Relaxed structures: HfZrMo2N4

In HfZrMo2N4, every Zr atom was replaced by Ti or V. Each began in the structure of HfZrMo2N4, and the atoms and the lattice relaxed within its symmetry.

HfTiMo2N4 (Pmm2), relaxed in PBEsol (VASP):
{"group": "Pmm2", "cell": {"a": 2.924, "b": 5.405, "c": 5.057}, "sites": [["Hf", "1a", 0, 0, 0.3327], ["Mo", "1c", 0.5, 0, 0.834], ["Mo", "1d", 0.5, 0.5, 0.1684], ["N", "2g", 0, 0.2555, 0.993], ["N", "2h", 0.5, 0.2583, 0.5047], ["Ti", "1b", 0, 0.5, 0.6695]]}

HfVMo2N4 (Pmm2), relaxed in PBEsol (VASP):
{"group": "Pmm2", "cell": {"a": 2.902, "b": 5.41, "c": 4.984}, "sites": [["Hf", "1a", 0, 0, 0.335], ["Mo", "1c", 0.5, 0, 0.836], ["Mo", "1d", 0.5, 0.5, 0.1698], ["N", "2g", 0, 0.2592, 0.9879], ["N", "2h", 0.5, 0.2638, 0.5083], ["V", "1b", 0, 0.5, 0.667]]}

HfVMo2N4 (Pmm2), held on the lattice of HfZrMo2N4, relaxed in r2SCAN (VASP):
{"group": "Pmm2", "cell": {"a": 2.997, "b": 5.566, "c": 5.206}, "sites": [["Hf", "1a", 0, 0, 0.3363], ["Mo", "1c", 0.5, 0, 0.8397], ["Mo", "1d", 0.5, 0.5, 0.1702], ["N", "2g", 0, 0.259, 0.9898], ["N", "2h", 0.5, 0.2614, 0.503], ["V", "1b", 0, 0.5, 0.6682]]}

HfVMo2N4 (Pmm2), held on the lattice of HfZrMo2N4, relaxed in PBEsol (VASP):
{"group": "Pmm2", "cell": {"a": 2.986, "b": 5.49, "c": 5.183}, "sites": [["Hf", "1a", 0, 0, 0.3354], ["Mo", "1c", 0.5, 0, 0.8376], ["Mo", "1d", 0.5, 0.5, 0.17], ["N", "2g", 0, 0.2584, 0.9884], ["N", "2h", 0.5, 0.262, 0.506], ["V", "1b", 0, 0.5, 0.6682]]}
